Relaxed structures: TaNbN2

A uniaxial stress strained TaNbN2 along [100]. Positive strain is tensile. Indices refer to the conventional cell of the ordered crystal (C2/m). On the cubic axes of the simpler crystal in which Nb and Ta aren't told apart, [100] is of the type <332>. The atoms and the rest of the lattice relaxed, so that the only stress is the imposed one.

TaNbN2 (C2/m), -0.8% uniaxial strain along [100], relaxed in r2SCAN (VASP):
{"group": "C2/m", "cell": {"a": 10.257, "b": 3.115, "c": 5.467, "beta": 98.72}, "sites": [["N", "2b", 0, 0.5, 0], ["N", "2c", 0, 0, 0.5], ["N", "4i", 0.2428, 0.5, 0.7141], ["Nb", "4i", 0.1378, 0, 0.8882], ["Ta", "4i", 0.1203, 0.5, 0.3382]]}

TaNbN2 (C2/m), -0.8% uniaxial strain along [100], relaxed in PBE (Quantum ESPRESSO):
{"group": "C2/m", "cell": {"a": 10.278, "b": 3.128, "c": 5.463, "beta": 98.98}, "sites": [["N", "2b", 0, 0.5, 0], ["N", "2c", 0, 0, 0.5], ["N", "4i", 0.2435, 0.5, 0.7178], ["Nb", "4i", 0.1359, 0, 0.8877], ["Ta", "4i", 0.12, 0.5, 0.3426]]}

TaNbN2 (C2/m), -1.6% uniaxial strain along [100], relaxed in r2SCAN (VASP):
{"group": "C2/m", "cell": {"a": 10.174, "b": 3.126, "c": 5.48, "beta": 98.81}, "sites": [["N", "2b", 0, 0.5, 0], ["N", "2c", 0, 0, 0.5], ["N", "4i", 0.243, 0.5, 0.7141], ["Nb", "4i", 0.1379, 0, 0.8879], ["Ta", "4i", 0.1201, 0.5, 0.3383]]}

TaNbN2 (C2/m), -1.6% uniaxial strain along [100], relaxed in PBE (Quantum ESPRESSO):
{"group": "C2/m", "cell": {"a": 10.195, "b": 3.138, "c": 5.477, "beta": 99.04}, "sites": [["N", "2b", 0, 0.5, 0], ["N", "2c", 0, 0, 0.5], ["N", "4i", 0.2437, 0.5, 0.7177], ["Nb", "4i", 0.1359, 0, 0.8874], ["Ta", "4i", 0.1198, 0.5, 0.3426]]}

TaNbN2 (C2/m), -2.4% uniaxial strain along [100], relaxed in r2SCAN (VASP):
{"group": "C2/m", "cell": {"a": 10.091, "b": 3.136, "c": 5.495, "beta": 98.9}, "sites": [["N", "2b", 0, 0.5, 0], ["N", "2c", 0, 0, 0.5], ["N", "4i", 0.2432, 0.5, 0.7141], ["Nb", "4i", 0.1379, 0, 0.8875], ["Ta", "4i", 0.1198, 0.5, 0.3385]]}

TaNbN2 (C2/m), -2.4% uniaxial strain along [100], relaxed in PBE (Quantum ESPRESSO):
{"group": "C2/m", "cell": {"a": 10.112, "b": 3.148, "c": 5.49, "beta": 99.1}, "sites": [["N", "2b", 0, 0.5, 0], ["N", "2c", 0, 0, 0.5], ["N", "4i", 0.2438, 0.5, 0.7177], ["Nb", "4i", 0.1359, 0, 0.8872], ["Ta", "4i", 0.1195, 0.5, 0.3428]]}

TaNbN2 (C2/m), -2.4% uniaxial strain along [100], other dimensions held, relaxed in r2SCAN (VASP):
{"group": "C2/m", "cell": {"a": 10.091, "b": 3.105, "c": 5.45, "beta": 98.43}, "sites": [["N", "2b", 0, 0.5, 0], ["N", "2c", 0, 0, 0.5], ["N", "4i", 0.2426, 0.5, 0.714], ["Nb", "4i", 0.1375, 0, 0.8888], ["Ta", "4i", 0.1199, 0.5, 0.3391]]}

TaNbN2 (C2/m), -2.4% uniaxial strain along [100], other dimensions held, relaxed in PBE (Quantum ESPRESSO):
{"group": "C2/m", "cell": {"a": 10.112, "b": 3.117, "c": 5.446, "beta": 98.73}, "sites": [["N", "2b", 0, 0.5, 0], ["N", "2c", 0, 0, 0.5], ["N", "4i", 0.2433, 0.5, 0.7178], ["Nb", "4i", 0.1356, 0, 0.8883], ["Ta", "4i", 0.1197, 0.5, 0.3437]]}
